Relaxed structures: AlSb

The outermost plane of Sb on both faces of a (110) film of AlSb was replaced by P, As or Bi. The film has 8 atoms in its cell. They relaxed, at the in-plane lattice that an earlier step gave it.

A (110) film of AlSb, about 8 Å thick, relaxed in PBEsol (VASP):
8
Lattice="5.22 0 0 0 4.206 0 0 0 19.8314" pbc="T T F"
Sb 3.915 1.026 6.326
Al 1.305 1.546 7.386
Al 3.915 3.109 8.126
Sb 1.305 3.681 9.162
Sb 3.915 1.468 10.67
Al 1.305 2.04 11.705
Al 3.915 3.603 12.445
Sb 1.305 4.123 13.505

A (110) film of AlSb, about 8 Å thick, with P for the outermost Sb, relaxed in PBEsol (VASP):
8
Lattice="5.22 0 0 0 4.206 0 0 0 20.2389" pbc="T T F"
P 3.915 1.731 6.932
Al 1.305 1.473 7.433
Al 3.915 3.849 8.144
Sb 1.305 3.541 9.159
Sb 3.915 1.608 11.08
Al 1.305 1.301 12.095
Al 3.915 3.677 12.806
P 1.305 3.419 13.307

A (110) film of AlSb, about 8 Å thick, with As for the outermost Sb, relaxed in PBEsol (VASP):
8
Lattice="5.22 0 0 0 4.206 0 0 0 20.2389" pbc="T T F"
As 3.915 1.211 6.824
Al 1.305 1.582 7.479
Al 3.915 3.295 8.228
Sb 1.305 3.722 9.221
Sb 3.915 1.427 11.018
Al 1.305 1.855 12.011
Al 3.915 3.568 12.76
As 1.305 3.938 13.415

A (110) film of AlSb, about 8 Å thick, with Bi for the outermost Sb, relaxed in PBEsol (VASP):
8
Lattice="5.22 0 0 0 4.206 0 0 0 20.2389" pbc="T T F"
Bi 3.915 1.033 6.37
Al 1.305 1.536 7.645
Al 3.915 3.106 8.334
Sb 1.305 3.678 9.423
Sb 3.915 1.471 10.816
Al 1.305 2.043 11.905
Al 3.915 3.614 12.594
Bi 1.305 4.116 13.868
